Relaxed structures: Ti2AuCuSi4

In Ti2AuCuSi4, one Ti atom in 8 was replaced by Hf or Ta. All runs used one cell of 32 atoms, in which the atoms and the lattice relaxed.

Hf substituting for Ti in Ti2AuCuSi4 (P-4m2), 1 in 8, relaxed in PBEsol:
32
Lattice="0 7.2713 0 -7.2694 0 0 3.6347 3.6356 8.6913" pbc="T T T"
Si -3.596 1.85 1.768
Si -0.039 1.85 1.768
Si -3.596 5.421 1.768
Si -0.039 5.421 1.768
Ti -5.452 3.636 2.404
Ti -1.817 3.636 2.402
Hf -5.452 7.271 2.364
Ti -1.817 7.271 2.407
Si 1.817 1.841 4.387
Si -3.63 3.636 4.359
Si -0.005 3.636 4.359
Si -1.817 5.448 4.36
Si 1.817 5.431 4.387
Si -3.611 7.271 4.389
Si -0.023 7.271 4.389
Si -1.817 9.094 4.36
Ti -3.628 5.446 6.308
Ti -0.006 5.446 6.308
Ti -3.628 9.096 6.308
Ti -0.006 9.096 6.308
Si -1.817 3.636 6.901
Si 1.817 3.636 6.886
Si -1.817 7.271 6.896
Si 1.817 7.271 6.888
Au 0.012 3.636 8.678
Au 3.623 3.636 8.678
Cu -1.817 5.452 8.675
Cu 1.817 5.459 8.665
Au -3.632 7.271 8.674
Au -0.003 7.271 8.674
Cu -1.817 9.09 8.675
Cu 1.817 9.084 8.665

Ta substituting for Ti in Ti2AuCuSi4 (P-4m2), 1 in 8, relaxed in PBEsol:
32
Lattice="0 7.2392 0 -7.2367 0 0 3.6184 3.6196 8.6956" pbc="T T T"
Au -7.234 3.62 0
Au -3.621 3.62 0
Si -3.609 1.814 1.778
Si -0.009 1.814 1.778
Si -3.609 5.425 1.778
Si -0.009 5.425 1.778
Ti -5.428 3.62 2.399
Ti -1.809 3.62 2.415
Ta -5.428 7.239 2.432
Ti -1.809 7.239 2.397
Si -3.621 3.62 4.347
Si 0.003 3.62 4.347
Si -1.809 5.431 4.348
Si -1.809 9.047 4.348
Si 1.809 1.821 4.374
Si 1.809 5.418 4.374
Si -3.604 7.239 4.377
Si -0.015 7.239 4.377
Ti -3.616 5.429 6.3
Ti -0.002 5.429 6.3
Ti -3.616 9.049 6.3
Ti -0.002 9.049 6.3
Si -1.809 3.62 6.881
Si 1.809 3.62 6.904
Si -1.809 7.239 6.906
Si 1.809 7.239 6.894
Au -3.622 3.62 8.677
Au 0.004 3.62 8.677
Cu -1.809 5.425 8.675
Cu 1.809 5.434 8.691
Cu 1.809 9.045 8.691
Cu -1.809 9.053 8.675
